Relaxed structures: InBP2

Films of InBP2 with (11-20) faces were cut to different thicknesses. Each has the bulk's composition, and bare surfaces. Indices refer to the conventional cell of the ordered crystal (R3m). The in-plane lattice was held at the bulk's, and all atoms relaxed.

The (11-20) surface of InBP2 (R3m), 3.6 Å film, relaxed in r2SCAN (VASP):
8
Lattice="6.6124 -0.0242 0 -2.0144 6.0283 0 0 0 14.8147" pbc="T T F"
P -0.474 5.399 6.076
P 3.287 1.917 6.854
In 5.471 3.193 7.09
B 1.054 6.014 7.068
In 6.478 0.178 7.725
B 2.061 3 7.747
P 2.28 4.931 7.961
P 0.533 2.385 8.739

The (11-20) surface of InBP2 (R3m), 5.4 Å film, relaxed in r2SCAN (VASP):
12
Lattice="6.6124 -0.0242 0 -2.0144 6.0283 0 0 0 16.6295" pbc="T T F"
P -0.553 5.649 6.143
In -1.024 3.244 6.477
P 3.421 1.92 7.207
B 2.909 0 7.355
P 0.347 2.265 8.315
B 2.121 2.955 8.315
P 2.199 4.944 8.315
In 4.646 5.771 8.315
B 2.909 0 9.275
P 3.421 1.92 9.422
In -1.024 3.244 10.152
P -0.553 5.649 10.487

The (11-20) surface of InBP2 (R3m), 7.3 Å film, relaxed in r2SCAN (VASP):
16
Lattice="6.6124 -0.0242 0 -2.0144 6.0283 0 0 0 18.4442" pbc="T T F"
P -0.46 5.525 5.95
In 5.457 3.161 6.649
P 3.137 2.025 6.769
B 3.049 0.037 7.026
In -1.984 5.95 8.024
P 2.172 5.099 8.313
P 0.415 2.333 8.375
B 2.292 2.912 8.403
B 1.285 5.926 10.041
P 3.179 2.085 10.131
P -0.592 5.347 10.069
In -0.977 2.936 10.42
B 2.042 3.052 11.418
P 2.13 5.039 11.675
In 6.464 0.147 11.795
P 0.547 2.511 12.494
